KLaTa2O6 (P4/mmm)

This crystal was modelled from KLaV2O6 (P4/mmm; itself made from SrFeO3 by substitution) by replacing V by Ta.

How was it computed?
PBE: plane-wave DFT, gave the structure
MACE-MPA-0: machine-learned potential, relaxed for itself

Computing times, on virtual CPUs of a shared Intel Xeon (Granite Rapids) server
Method | k-points | One run
PBE | 8×8×4 | 48 s on 1 CPU
r2SCAN | 8×8×4 | 26 s on 1 CPU
HSE03 | 5×5×3 | 2.1 min on 2 CPUs
MACE-MPA-0 | n/a | under 1 s on 1 CPU
One run is the wall time to compute the 10-atom cell from scratch, at fixed geometry with those k-points, plus any analysis of its bands, orbitals and charges, which differs between methods.

The density of states is a broadened average over interpolated bands, and can be 20% or more from the value at the Fermi level itself.

Where are the atoms?
The crystal is tetragonal (P4/mmm). Its primitive cell in POSCAR format:
KLaTa2O6
1.0
4.068 0 0
0 4.068 0
0 0 8.0552
O K Ta La
6 1 2 1
Direct
0.5 0.5 0
0 0.5 0.233
0.5 0 0.233
0.5 0.5 0.5
0 0.5 0.767
0.5 0 0.767
0 0 0.5
0.5 0.5 0.2514
0.5 0.5 0.7486
0 0 0

What does the calculation predict?
Method | Formation energy (eV/atom) | Volume per atom (Å³) | Bulk modulus (GPa) | Density of states at E_F (states/eV per atom)
PBE | −2.761 | 13.33 | n/a | 0.29
MACE-MPA-0 | n/a | 13.29 | 191 | n/a

It has no band gap in PBE, and the states at the Fermi level are mainly Ta d.

What is known of its stability?
At 0 K, MACE-MPA-0 finds it unstable, with imaginary vibration at the zone centre (down to 38i cm⁻¹).